Relaxed structures: Ge2Si

In Ge2Si, every Si atom was replaced by C or Sn. Each began in the structure of Ge2Si, and the atoms and the lattice relaxed within its symmetry.

Ge2Si (I41/amd), relaxed in PBEsol (VASP):
{"group": "I4_1/amd", "origin": 2, "cell": {"a": 3.948, "c": 16.737}, "sites": [["Ge", "8e", 0, 0.25, 0.2069], ["Si", "4a", 0, 0.25, 0.875]]}

Ge2Si (I41/amd), relaxed in LDA (GPAW):
{"group": "I4_1/amd", "origin": 2, "cell": {"a": 3.926, "c": 16.639}, "sites": [["Ge", "8e", 0, 0.25, 0.043], ["Si", "4b", 0, 0.25, 0.375]]}

Ge2C (I41/amd), relaxed in PBEsol (VASP):
{"group": "I4_1/amd", "origin": 2, "cell": {"a": 3.466, "c": 15.104}, "sites": [["C", "4b", 0, 0.25, 0.375], ["Ge", "8e", 0, 0.25, 0.0533]]}

Ge2C (I41/amd), relaxed in LDA (GPAW):
{"group": "I4_1/amd", "origin": 2, "cell": {"a": 3.447, "c": 15.001}, "sites": [["C", "4b", 0, 0.25, 0.375], ["Ge", "8e", 0, 0.25, 0.0532]]}

Ge2Sn (I41/amd), relaxed in PBEsol (VASP):
{"group": "I4_1/amd", "origin": 2, "cell": {"a": 4.217, "c": 17.99}, "sites": [["Ge", "8e", 0, 0.25, 0.0377], ["Sn", "4b", 0, 0.25, 0.375]]}

Ge2Sn (I41/amd), relaxed in LDA (GPAW):
{"group": "I4_1/amd", "origin": 2, "cell": {"a": 4.177, "c": 17.808}, "sites": [["Ge", "8e", 0, 0.25, 0.0379], ["Sn", "4b", 0, 0.25, 0.375]]}
